Relaxed structures: Ba2SnTiO6

In Ba2SnTiO6, one Ti atom in 4 was replaced by Fe or Nb. All runs used one cell of 40 atoms, in which the atoms and the lattice relaxed.

Fe substituting for Ti in Ba2SnTiO6 (Fm-3m), 1 in 4, spin-polarized, relaxed in PBE:
{"group": "Pm-3m", "cell": {"a": 8.185}, "sites": [["Ba", "8g", 0.2485, 0.2485, 0.2485], ["Fe", "1a", 0, 0, 0], ["O", "6e", 0, 0, 0.2422], ["O", "6f", 0.243, 0.5, 0.5], ["O", "12h", 0, 0.2562, 0.5], ["Sn", "1b", 0.5, 0.5, 0.5], ["Sn", "3d", 0, 0, 0.5], ["Ti", "3c", 0, 0.5, 0.5]]}

Nb substituting for Ti in Ba2SnTiO6 (Fm-3m), 1 in 4, relaxed in PBE:
{"group": "Pm-3m", "cell": {"a": 8.259}, "sites": [["Ba", "8g", 0.2539, 0.2539, 0.2539], ["Nb", "1a", 0, 0, 0], ["O", "6e", 0, 0, 0.2416], ["O", "6f", 0.2415, 0.5, 0.5], ["O", "12h", 0, 0.2568, 0.5], ["Sn", "1b", 0.5, 0.5, 0.5], ["Sn", "3d", 0, 0, 0.5], ["Ti", "3c", 0, 0.5, 0.5]]}
